Relaxed structures: WTiO4

Films of WTiO4 with (100) faces were cut to different thicknesses. Each has the bulk's composition, and bare surfaces. The in-plane lattice was held at the bulk's, and all atoms relaxed.

WTiO4 (I-4m2), relaxed in WC (SIESTA):
{"group": "I-4m2", "cell": {"a": 3.905, "c": 8.523}, "sites": [["O", "4e", 0, 0, 0.2453], ["O", "4f", 0, 0.5, 0.5099], ["Ti", "2a", 0, 0, 0], ["W", "2d", 0, 0.5, 0.75]]}

The (100) surface of WTiO4 (I-4m2), 3.9 Å film, relaxed in WC (SIESTA):
12
Lattice="3.9056 0 0 0 8.5239 0 0 0 14.9323" pbc="T T F"
O 0 4.482 6.002
O 1.953 6.307 6.289
O 1.953 2.295 6.377
Ti 1.953 4.323 6.538
O 0 8.254 6.628
W 0 6.304 6.791
W 1.953 2.042 8.141
O 1.953 3.992 8.304
Ti 0 0.061 8.394
O 0 2.045 8.643
O 0 6.557 8.556
O 1.953 0.22 8.931

The (100) surface of WTiO4 (I-4m2), 5.8 Å film, relaxed in WC (SIESTA):
18
Lattice="3.9056 0 0 0 8.5239 0 0 0 16.8645" pbc="T T F"
O 1.953 6.16 5.508
W 0 6.44 5.884
O 0 4.487 6.134
O 0 8.143 6.452
O 1.953 2.556 6.625
Ti 1.953 4.437 6.604
O 1.953 0.103 8.432
O 0 1.958 8.432
W 1.953 2.047 8.432
O 1.953 4.344 8.432
O 0 6.363 8.432
Ti 0 8.107 8.432
O 1.953 2.556 10.239
Ti 1.953 4.437 10.26
O 0 8.143 10.413
O 0 4.487 10.73
W 0 6.44 10.981
O 1.953 6.16 11.357

The (100) surface of WTiO4 (I-4m2), 7.7 Å film, relaxed in LDA (VASP):
24
Lattice="3.8807 0 0 0 8.4375 0 0 0 18.7968" pbc="T T F"
O 0 4.495 6.073
O 1.94 6.194 6.302
O 0 8.28 6.422
O 1.94 2.272 6.484
Ti 1.94 4.06 6.525
W 0 6.485 6.57
O 1.94 4.192 8.303
O 1.94 0.036 8.45
W 1.94 2.106 8.448
O 0 6.263 8.391
O 0 2.072 8.464
Ti 0 8.388 8.483
Ti 1.94 4.169 10.314
O 0 4.255 10.347
W 0 6.325 10.349
O 1.94 6.291 10.333
O 1.94 2.045 10.405
O 0 8.41 10.494
W 1.94 2.267 12.226
O 0 6.491 12.313
Ti 0 8.279 12.272
O 1.94 4.061 12.375
O 0 1.975 12.495
O 1.94 0.276 12.724

The (100) surface of WTiO4 (I-4m2), 7.7 Å film, relaxed in WC (SIESTA):
24
Lattice="3.9056 0 0 0 8.5239 0 0 0 18.7968" pbc="T T F"
O 0 4.55 6.029
O 1.953 6.251 6.28
O 0 8.335 6.387
O 1.953 2.3 6.461
Ti 1.953 4.093 6.504
W 0 6.54 6.552
O 1.953 4.24 8.289
O 1.953 0.051 8.442
W 1.953 2.14 8.44
O 0 6.335 8.381
O 0 2.098 8.455
Ti 0 8.472 8.488
Ti 1.953 4.21 10.309
O 1.953 6.36 10.342
O 1.953 2.073 10.416
O 0 4.313 10.355
W 0 6.402 10.357
O 0 8.502 10.507
W 1.953 2.278 12.245
O 0 6.562 12.336
Ti 0 8.355 12.293
O 1.953 4.073 12.41
O 0 1.989 12.517
O 1.953 0.289 12.768
